Pd5Pt5Ru2 (Pmma)

This crystal was derived from Pt5Ni (Cmmm) by replacing Ni by Ru, then making a 2 + 2 superlattice of Pt and Pd (100) planes.

We optimised the atoms and lattice with plane-wave r2SCAN in VASP, keeping the symmetry. For comparison we relaxed it with PBEsol (VASP), the machine-learned potential SevenNet-0 and GAM (VASP).

Computing times, on virtual CPUs of a shared Intel Xeon server
Method | k-points | One run
r2SCAN (VASP) | 8×4×3 | 4.1 min on 16 CPUs
PBEsol (VASP) | 8×4×3 | 2.2 min on 16 CPUs
GAM (VASP) | 8×4×3 | 3.3 min on 16 CPUs
SevenNet-0 | n/a | under 1 s on 1 CPU
One run is the wall time to compute the 24-atom cell from scratch, at fixed geometry with those k-points, plus any analysis of its bands, orbitals and charges, which differs between methods.

GAM is a nonseparable gradient functional of the Minnesota family, made for molecules, including those with transition metals. The density of states is a broadened average over interpolated bands, and can be 20% or more from the value at the Fermi level itself.

data_Pd5Pt5Ru2
_symmetry_space_group_name_H-M 'Pmma'
_symmetry_Int_Tables_number 51
_cell_length_a 11.776
_cell_length_b 3.889
_cell_length_c 7.792
_cell_angle_alpha 90
_cell_angle_beta 90
_cell_angle_gamma 90
loop_
_atom_site_label
_atom_site_fract_x
_atom_site_fract_y
_atom_site_fract_z
Ru1 0.25 0 0.1282
Ru2 0.25 0 0.621
Pd1 0.75 0.5 0.1233
Pt1 0.25 0.5 0.3727
Pd2 0.5872 0 0.1253
Pt2 0.0868 0 0.375
Pd3 0.0861 0.5 0.124
Pt3 0.0865 0.5 0.626

Formation energy (eV/atom): r2SCAN gives 0.065, PBEsol gives 0.057, SevenNet-0 gives 0.079, GAM gives 0.096
Volume per atom (Å³): r2SCAN gives 14.87, PBEsol gives 14.52, SevenNet-0 gives 15.45, GAM gives 15.48
Density of states within 0.4 eV of E_F (states/eV per atom): r2SCAN gives 1.44, PBEsol gives 1.48, GAM gives 1.67

It has no band gap in r2SCAN, and the states at the Fermi level are mainly Pt d, Pd d and Ru d.

At 0 K, SevenNet-0 finds it unstable, with imaginary vibration at the zone centre (down to 39i cm⁻¹). In r2SCAN it is unstable against its elements.